Relaxed structures: Ca3Mg3In2Ga

Films of Ca3Mg3In2Ga with (10-10) faces were cut to different thicknesses. Each has the bulk's composition, and bare surfaces. Indices refer to the conventional cell of the ordered crystal (P-62m). The in-plane lattice was held at the bulk's, and all atoms relaxed.

Ca3Mg3In2Ga (P-62m), relaxed in r2SCAN+D3(BJ)-ATM:
{"group": "P-62m", "cell": {"a": 7.944, "c": 4.259}, "sites": [["Ca", "3f", 0, 0.405, 0], ["Ga", "1a", 0, 0, 0], ["In", "2d", "1/3", "2/3", 0.5], ["Mg", "3g", 0, 0.7625, 0.5]]}

The (10-10) surface of Ca3Mg3In2Ga (P-62m), 6.9 Å film, relaxed in r2SCAN:
9
Lattice="7.989 0 0 0 4.2836 0 0 0 18.5505" pbc="T T F"
Ca 5.64 0 6.636
In 0.068 2.142 7.005
Mg 2.953 2.142 7.698
Ca 0.789 0 9.275
Ga 4 0 9.275
Mg 5.849 2.142 9.275
Mg 2.953 2.142 10.853
In 0.068 2.142 11.546
Ca 5.64 0 11.915

The (10-10) surface of Ca3Mg3In2Ga (P-62m), 6.9 Å film, relaxed in PBEsol:
9
Lattice="7.9249 0 0 0 4.2412 0 0 0 18.5505" pbc="T T F"
Ca 5.584 0 6.655
In 0.059 2.121 7.012
Mg 2.93 2.121 7.687
Ca 0.783 0 9.275
Ga 3.976 0 9.275
Mg 5.831 2.121 9.275
Mg 2.93 2.121 10.863
In 0.059 2.121 11.538
Ca 5.584 0 11.896

The (10-10) surface of Ca3Mg3In2Ga (P-62m), 13.7 Å film, relaxed in r2SCAN:
18
Lattice="7.989 0 0 0 4.2836 0 0 0 25.4114" pbc="T T F"
Ca 5.654 0 6.544
In 0.068 2.142 6.881
Mg 2.949 2.142 7.743
Ca 0.749 0 9.227
Ga 4.012 0 9.218
Mg 5.888 2.142 9.249
Mg 3.029 2.142 10.918
In 0.004 2.142 11.544
Ca 5.609 0 12.028
Ca 1.614 0 13.383
In 3.999 2.142 13.867
Mg 7.024 2.142 14.493
Ga 0.018 0 16.193
Ca 4.743 0 16.184
Mg 1.893 2.142 16.162
Mg 6.943 2.142 17.668
In 4.062 2.142 18.53
Ca 1.66 0 18.867

The (10-10) surface of Ca3Mg3In2Ga (P-62m), 13.7 Å film, relaxed in PBEsol:
18
Lattice="7.9249 0 0 0 4.2412 0 0 0 25.4114" pbc="T T F"
Ca 5.596 0 6.598
In 0.055 2.121 6.925
Mg 2.924 2.121 7.756
Ca 0.748 0 9.251
Ga 3.984 0 9.255
Mg 5.861 2.121 9.279
Mg 3.001 2.121 10.945
In 0.005 2.121 11.55
Ca 5.563 0 12.037
Ca 1.601 0 13.374
In 3.967 2.121 13.861
Mg 6.963 2.121 14.467
Mg 1.899 2.121 16.133
Ga 0.021 0 16.156
Ca 4.711 0 16.161
Mg 6.887 2.121 17.656
In 4.017 2.121 18.487
Ca 1.634 0 18.813

The (10-10) surface of Ca3Mg3In2Ga (P-62m), 20.6 Å film, relaxed in r2SCAN:
27
Lattice="7.989 0 0 0 4.2836 0 0 0 32.2722" pbc="T T F"
Ca 5.644 0 6.515
In 0.071 2.142 6.874
Mg 2.962 2.142 7.722
Ca 0.759 0 9.207
Ga 4.021 0 9.206
Mg 5.884 2.142 9.235
Mg 3.046 2.142 10.91
In 0.012 2.142 11.509
Ca 5.623 0 12.035
Ca 1.609 0 13.358
In 3.987 2.142 13.827
Mg 7.012 2.142 14.505
Ca 4.739 0 16.136
Ga 7.973 0 16.136
Mg 1.894 2.142 16.136
Mg 7.012 2.142 17.767
In 3.987 2.142 18.445
Ca 1.609 0 18.914
Ca 5.623 0 20.237
In 0.012 2.142 20.763
Mg 3.046 2.142 21.362
Mg 5.884 2.142 23.038
Ca 0.759 0 23.066
Ga 4.021 0 23.066
Mg 2.962 2.142 24.55
In 0.071 2.142 25.398
Ca 5.644 0 25.757

The (10-10) surface of Ca3Mg3In2Ga (P-62m), 20.6 Å film, relaxed in PBEsol:
27
Lattice="7.9249 0 0 0 4.2412 0 0 0 32.2722" pbc="T T F"
Ca 5.588 0 6.593
In 0.058 2.121 6.939
Mg 2.936 2.121 7.758
Ca 0.757 0 9.258
Ga 3.991 0 9.265
Mg 5.857 2.121 9.288
Mg 3.015 2.121 10.959
In 0.011 2.121 11.548
Ca 5.574 0 12.065
Ca 1.596 0 13.378
In 3.956 2.121 13.848
Mg 6.953 2.121 14.501
Ca 4.709 0 16.136
Ga 7.912 0 16.136
Mg 1.896 2.121 16.136
Mg 6.953 2.121 17.771
In 3.956 2.121 18.424
Ca 1.596 0 18.894
Ca 5.574 0 20.208
In 0.011 2.121 20.725
Mg 3.015 2.121 21.314
Ca 0.757 0 23.014
Ga 3.991 0 23.007
Mg 5.857 2.121 22.984
Mg 2.936 2.121 24.515
In 0.058 2.121 25.333
Ca 5.588 0 25.679

The (10-10) surface of Ca3Mg3In2Ga (P-62m), 20.6 Å film, relaxed in r2SCAN+D3(BJ)-ATM:
27
Lattice="7.944 0 0 0 4.2589 0 0 0 32.2722" pbc="T T F"
Ca 5.599 0 6.546
In 0.073 2.129 6.901
Mg 2.946 2.129 7.76
Ca 0.751 0 9.238
Ga 4 0 9.245
Mg 5.855 2.129 9.269
Mg 3.029 2.129 10.938
In 0.013 2.129 11.533
Ca 5.594 0 12.059
Ca 1.6 0 13.372
In 3.965 2.129 13.84
Mg 6.974 2.129 14.511
Ca 4.713 0 16.136
Ga 7.929 0 16.136
Mg 1.886 2.129 16.136
Mg 6.974 2.129 17.761
In 3.965 2.129 18.432
Ca 1.6 0 18.9
Ca 5.594 0 20.213
In 0.013 2.129 20.739
Mg 3.029 2.129 21.334
Ca 0.751 0 23.034
Ga 4 0 23.027
Mg 5.855 2.129 23.003
Mg 2.946 2.129 24.512
In 0.073 2.129 25.371
Ca 5.599 0 25.726
